Relaxed structures: InAl2BN4

One point defect at a time was put into InAl2BN4: Al vacancy; Li interstitial. The perfect cell has 64 atoms. Its lattice was held, and the atoms relaxed.

InAl2BN4 (P-42m), relaxed in r2SCAN+D4:
{"group": "P-42m", "cell": {"a": 4.373, "c": 4.261}, "sites": [["Al", "2e", 0, 0.5, 0], ["B", "1b", 0.5, 0.5, 0.5], ["In", "1c", 0, 0, 0.5], ["N", "4n", 0.2911, 0.2911, 0.7443]]}

A neutral Al vacancy in InAl2BN4 (P-42m), 64-atom cell, spin-polarized, relaxed in r2SCAN:
{"group": "I222", "cell": {"a": 8.76, "b": 8.76, "c": 17.092}, "sites": [["Al", "2a", 0, 0, 0], ["Al", "2b", 0, 0.5, 0.5], ["Al", "2c", 0, 0, 0.5], ["Al", "4i", 0, 0, 0.2435], ["Al", "4j", 0, 0.5, 0.2503], ["Al", "8k", 0.2439, 0.2504, 0.5012], ["Al", "8k", 0.2494, 0.251, 0.7499], ["B", "8k", 0.2405, 0.0001, 0.6288], ["B", "8k", 0.2498, 0.0015, 0.8756], ["In", "8k", 0.0012, 0.2632, 0.1194], ["In", "8k", 0.0031, 0.2518, 0.3732], ["N", "8k", 0.1396, 0.1032, 0.3091], ["N", "8k", 0.141, 0.1065, 0.5655], ["N", "8k", 0.1442, 0.1078, 0.0629], ["N", "8k", 0.1446, 0.1097, 0.8177], ["N", "8k", 0.1451, 0.3983, 0.436], ["N", "8k", 0.1462, 0.3969, 0.6859], ["N", "8k", 0.1474, 0.3961, 0.1867], ["N", "8k", 0.1782, 0.3877, 0.9267]]}

A neutral Al vacancy in InAl2BN4 (P-42m), 64-atom cell, spin-polarized, relaxed in PBEsol:
{"group": "I222", "cell": {"a": 8.75, "b": 8.75, "c": 17.083}, "sites": [["Al", "2a", 0, 0, 0], ["Al", "2b", 0, 0.5, 0.5], ["Al", "2c", 0, 0, 0.5], ["Al", "4i", 0, 0, 0.243], ["Al", "4j", 0, 0.5, 0.2504], ["Al", "8k", 0.2442, 0.2498, 0.501], ["Al", "8k", 0.2495, 0.2511, 0.7498], ["B", "8k", 0.2407, 0.0002, 0.6287], ["B", "8k", 0.2497, 0.0008, 0.876], ["In", "8k", 0.0005, 0.2643, 0.1188], ["In", "8k", 0.0035, 0.2518, 0.3732], ["N", "8k", 0.1401, 0.1022, 0.3092], ["N", "8k", 0.1414, 0.1057, 0.5661], ["N", "8k", 0.1449, 0.1071, 0.0636], ["N", "8k", 0.1455, 0.1093, 0.8183], ["N", "8k", 0.1456, 0.3991, 0.4357], ["N", "8k", 0.147, 0.3976, 0.6853], ["N", "8k", 0.1478, 0.3966, 0.1863], ["N", "8k", 0.1785, 0.3889, 0.9271]]}

A neutral Al vacancy in InAl2BN4 (P-42m), 64-atom cell, spin-polarized, relaxed in r2SCAN+D4:
{"group": "I222", "cell": {"a": 8.745, "b": 8.745, "c": 17.046}, "sites": [["Al", "2a", 0, 0, 0], ["Al", "2b", 0, 0.5, 0.5], ["Al", "2c", 0, 0, 0.5], ["Al", "4i", 0, 0, 0.2433], ["Al", "4j", 0, 0.5, 0.2503], ["Al", "8k", 0.2438, 0.2503, 0.5012], ["Al", "8k", 0.2494, 0.2511, 0.7499], ["B", "8k", 0.2405, 0.0003, 0.6288], ["B", "8k", 0.2498, 0.0015, 0.8756], ["In", "8k", 0.0013, 0.2635, 0.1191], ["In", "8k", 0.0032, 0.2516, 0.3731], ["N", "8k", 0.1396, 0.103, 0.309], ["N", "8k", 0.1409, 0.1066, 0.5655], ["N", "8k", 0.1442, 0.1078, 0.0628], ["N", "8k", 0.1445, 0.11, 0.8178], ["N", "8k", 0.1449, 0.3981, 0.436], ["N", "8k", 0.1462, 0.3969, 0.6859], ["N", "8k", 0.1474, 0.396, 0.1868], ["N", "8k", 0.1781, 0.3881, 0.9269]]}

A neutral Li interstitial in InAl2BN4 (P-42m), 64-atom cell, relaxed in r2SCAN:
65
Lattice="0 8.76 0 -8.76 0 0 4.38 4.38 8.546" pbc="T T T"
Al -8.524 2.152 0.105
Al -2.162 8.514 0.105
N -3.142 1.247 1.009
N -1.257 3.132 1.009
N -5.641 3.123 1.067
N -7.478 5.65 1.065
N -3.133 5.631 1.067
N -5.66 7.468 1.065
N -7.32 1.267 1.193
N -1.277 7.31 1.193
In -0.023 8.773 2.027
In -4.376 4.366 2.129
In -0.002 4.391 2.112
B -6.581 6.571 2.096
In -4.401 8.752 2.112
B -6.512 2.17 2.153
B -2.198 2.188 2.166
B -2.18 6.502 2.153
N -5.67 5.66 3.142
N 1.253 7.497 3.12
N -1.289 10.039 3.116
N -3.091 3.081 3.152
N 1.273 3.115 3.159
N -1.317 5.594 3.185
N -3.124 7.477 3.159
N -5.604 10.067 3.185
Al -0.009 2.203 4.232
Al -6.573 4.391 4.223
Al -4.401 6.563 4.223
Al -0.064 6.595 4.177
Al -6.605 8.814 4.177
Al -2.213 8.759 4.232
Al -4.365 2.202 4.284
Al -2.211 4.355 4.284
N -5.688 3.131 5.346
N -1.266 3.098 5.349
N -3.141 5.678 5.346
N 1.235 5.699 5.285
N -5.709 7.515 5.285
N -1.295 7.482 5.322
N -3.108 10.016 5.349
N 1.268 10.045 5.322
B 1.912 6.838 6.002
In -0.049 8.799 6.343
In -4.38 4.37 6.387
In 0.019 4.381 6.393
B -2.208 6.567 6.362
In -4.391 8.731 6.393
B -2.195 10.945 6.414
B 2.183 10.958 6.362
N 1.298 7.453 7.293
N -1.312 5.641 7.391
N -3.081 7.482 7.423
N -1.282 10.032 7.435
N 3.109 10.062 7.391
N -3.076 11.827 7.394
N 1.268 11.831 7.423
N 3.577 5.173 8.056
Li 2.329 6.421 8.323
Al -0.092 6.556 8.489
Al -2.176 8.769 8.527
Al 2.194 8.842 8.489
Al -4.359 10.943 8.515
Al -0.019 10.926 8.527
Al -2.193 13.109 8.515

A neutral Li interstitial in InAl2BN4 (P-42m), 64-atom cell, relaxed in PBEsol:
65
Lattice="0 8.7502 0 -8.7502 0 0 4.3751 4.3751 8.5414" pbc="T T T"
Al -8.509 2.153 0.111
Al -2.163 8.499 0.111
N -3.126 1.26 1.018
N -1.27 3.116 1.018
N -5.644 3.115 1.081
N -3.125 5.634 1.081
N -7.466 5.652 1.071
N -5.662 7.457 1.071
N -7.306 1.267 1.201
N -1.276 7.296 1.201
In -0.018 8.759 2.031
B -2.195 2.185 2.137
In -4.373 4.363 2.134
In -0.004 4.385 2.106
B -6.574 6.564 2.098
In -4.395 8.744 2.106
B -6.501 2.176 2.157
B -2.186 6.491 2.157
N -3.082 3.072 3.139
N 1.279 3.105 3.147
N -5.671 5.661 3.135
N -3.115 7.461 3.147
N 1.262 7.478 3.114
N -1.291 10.031 3.103
N -1.32 5.586 3.18
N -5.596 10.06 3.18
Al -0.009 2.198 4.225
Al -6.566 4.387 4.223
Al -4.397 6.557 4.223
Al -0.063 6.587 4.176
Al -2.207 8.749 4.225
Al -6.597 8.803 4.176
Al -4.355 2.203 4.283
Al -2.213 4.345 4.283
N -5.689 3.121 5.349
N -3.131 5.679 5.349
N 1.234 5.691 5.29
N -5.701 7.507 5.29
N -1.303 7.465 5.328
N 1.275 10.043 5.328
N -1.269 3.085 5.352
N -3.095 10.01 5.352
B 1.902 6.839 6.001
In -0.051 8.792 6.33
In -4.371 4.362 6.375
In 0.014 4.375 6.392
B -2.205 6.562 6.359
In -4.385 8.727 6.392
B -2.188 10.928 6.402
B 2.179 10.946 6.359
N 1.29 7.451 7.291
N -1.317 5.642 7.382
N -3.073 7.472 7.413
N -1.283 10.024 7.424
N 3.099 10.057 7.382
N -3.067 11.807 7.378
N 1.268 11.813 7.413
N 3.588 5.152 8.054
Li 2.334 6.406 8.291
Al -0.093 6.554 8.486
Al -2.175 8.762 8.524
Al 2.186 8.833 8.486
Al -4.356 10.939 8.509
Al -0.021 10.915 8.524
Al -2.199 13.096 8.509

A neutral Li interstitial in InAl2BN4 (P-42m), 64-atom cell, relaxed in r2SCAN+D4:
65
Lattice="0 8.745 0 -8.745 0 0 4.3725 4.3725 8.5229" pbc="T T T"
Al -8.515 2.15 0.108
Al -2.16 8.505 0.108
N -3.147 1.259 1.016
N -1.269 3.137 1.016
N -5.691 3.08 1.115
N -7.469 5.635 1.059
N -3.09 5.681 1.115
N -5.645 7.459 1.059
N -7.324 1.253 1.192
N -1.262 7.314 1.192
In -0.029 8.764 2.031
In -4.357 4.347 2.052
In -0.01 4.385 2.107
B -6.564 6.554 2.084
In -4.395 8.745 2.107
B -6.521 2.159 2.157
B -2.201 2.191 2.17
B -2.168 6.512 2.157
N -5.637 5.627 3.112
N 1.247 7.489 3.117
N -1.29 10.025 3.123
N -3.102 3.092 3.15
N 1.241 3.093 3.162
N -1.302 5.595 3.188
N -3.103 7.494 3.162
N -5.605 10.037 3.188
Al -0.022 2.189 4.248
Al -6.557 4.362 4.177
Al -4.372 6.547 4.177
Al -0.056 6.585 4.172
Al -6.595 8.791 4.172
Al -2.199 8.758 4.248
Al -4.366 2.193 4.268
Al -2.203 4.357 4.268
N 1.248 5.652 5.214
N -5.662 7.488 5.214
N -5.674 3.127 5.319
N -1.268 3.115 5.334
N -3.136 5.664 5.319
N -1.261 7.491 5.328
N -3.125 10.003 5.334
N 1.244 9.996 5.328
B 1.971 6.764 5.935
B -2.194 6.561 6.347
B 2.174 10.929 6.347
In -4.392 4.382 6.365
In 0.028 4.392 6.374
In -4.402 8.708 6.374
B -2.209 10.945 6.401
In -0.021 8.757 6.456
N 1.407 7.328 7.186
N -1.302 5.641 7.374
N -3.083 7.474 7.402
N 3.094 10.037 7.374
N -1.333 10.068 7.385
N -3.096 11.832 7.373
N 1.262 11.818 7.402
N 3.565 5.171 8.035
Li 2.334 6.401 8.331
Al -0.09 6.606 8.458
Al -2.149 8.753 8.497
Al 2.129 8.825 8.458
Al -4.359 10.93 8.491
Al -0.018 10.884 8.497
Al -2.195 13.094 8.491
